Monoclinic In3Ga3Al2As8 from first principles

This crystal was built from Ga3AlAs4 (Pm; itself made from GaAs by substitution) by replacing 50% of the Ga by In in an ordered pattern.

Method
We optimised the atoms and lattice with plane-wave PBEsol in VASP, keeping the symmetry. We then ran the hybrid HSE06@PBE (GPAW) on the result. For comparison we relaxed it with the machine-learned potential PET-OMat-S.

Computing times, on virtual CPUs of a shared server
Method | k-points | One run
PBEsol (VASP) | 4×6×2 | not given
r2SCAN+D3(BJ) (GPAW) | 4×6×2 | 5.8 min on 8 CPUs
HSE06@PBE (GPAW) | 2×3×1 | 83 s on 4 CPUs
PET-OMat-S | n/a | 1.7 s on 1 CPU
One run is the wall time to compute the 16-atom cell from scratch, at fixed geometry with those k-points, plus any analysis of its bands, orbitals and charges, which differs between methods.

Structure
The crystal is monoclinic (Pm). Its primitive cell in fractional coordinates:
a, b, c = 7.111, 4.105, 13.532 Å; α, β, γ = 90°, 89.98°, 90°
Al 0.6605 0 0.5009
Al 0.3341 0 0.7561
In 0.8332 0.5 0.7498
In 0.83 0.5 0.2484
In 0.1731 0.5 0.4988
Ga 0.6652 0 0.9999
Ga 0.1698 0.5 0.0002
Ga 0.3349 0 0.2447
As 0.6539 0 0.8194
As 0.8215 0.5 0.5556
As 0.6487 0 0.3183
As 0.8339 0.5 0.0542
As 0.1795 0.5 0.8169
As 0.3461 0 0.5741
As 0.1811 0.5 0.3049
As 0.3343 0 0.0617

Stability
At 0 K, PET-OMat-S finds no imaginary vibration in a supercell of 32 atoms. Its PBEsol energy of mixing from Ga3AlAs4 and In3AlAs4 in the Pm structure is +7 meV/atom.

Properties
Property | Method and value
Band gap (eV) | PBEsol gives 0.22, HSE06@PBE gives 1.01
Formation energy (eV/atom) | PBEsol gives −0.277, PET-OMat-S gives −0.314
Volume per atom (Å³) | PBEsol gives 24.69, PET-OMat-S gives 25.81
Bulk modulus (GPa) | PET-OMat-S gives 56

The PBEsol gap is so narrow that the bands may be crossed or inverted. The tight-binding model GFN1-xTB has no result, as it failed a test of convergence.